Computed properties of Sr2SnS4 (P21/m)

Sr2SnS4 was built from Sr2GeS4 (P21/m) by replacing Ge by Sn.

r2SCAN: meta-GGA DFT (our DFT code), gave the structure
HSE06: hybrid DFT (our DFT code), relaxed for itself
PBEsol: plane-wave DFT (our DFT code), relaxed for itself

Computing times, on virtual CPUs of a shared AMD EPYC server
Method | k-points | One run
r2SCAN (our DFT code) | 4×4×4 | 1.7 min on 1 CPU
PBEsol (our DFT code) | 4×4×4 | 68 s on 1 CPU
DD-PBE0 (VASP) | 3×2×2 | not given
HSE06 (our DFT code) | 3×3×3 | 65 s on 2 CPUs
One run is the wall time to compute the 14-atom cell from scratch, at fixed geometry with those k-points, plus any analysis of its bands, orbitals and charges, which differs between methods. One run of DD-PBE0 (VASP) leaves out the run for its permittivity. Semilocal runs correct the energies, forces and stresses of HSE06 (our DFT code) for a coarse k-mesh, and a single run's time leaves them out.

A machine-learned potential finds that this structure, once disturbed, distorts and gains at least 12 meV per atom. The formation energy's elemental references include the S8 molecule. The HSE06 k-mesh is coarse, which can put its gap about 0.05 eV off.

{"space_group": "P21/m (No. 11)", "abc_angstrom": [7, 6.948, 8.243], "angles": [90, 107.7, 90], "sites": [["S", "2e", 0.4389, 0.25, 0.6174], ["S", "2e", 0.438, 0.25, 0.0983], ["S", "4f", 0.9945, 0.0072, 0.255], ["Sn", "2e", 0.2447, 0.25, 0.8073], ["Sr", "2e", 0.217, 0.75, 0.0558], ["Sr", "2e", 0.7519, 0.25, 0.4398]]}

Property | Method and value
Band gap (eV) | r2SCAN gives 2.61, HSE06 gives 3.22, PBEsol gives 1.97
Formation energy (eV/atom) | r2SCAN gives −1.619, HSE06 gives −1.502, PBEsol gives −1.408
Volume per atom (Å³) | r2SCAN gives 27.28, HSE06 gives 27.42, PBEsol gives 26.11
Harmonic-mean electron mass (m_e) | r2SCAN gives 0.466, HSE06 gives 0.401, PBEsol gives 0.378

In r2SCAN the gap is direct; the valence edge is mainly S p; the conduction edge is mainly S p and Sn s.

A sample of this composition has been made, with a cell that fits Ama2 (Pocha, 2004).

At 0 K, r2SCAN finds it unstable, with imaginary vibration at the zone centre (down to 69i cm⁻¹).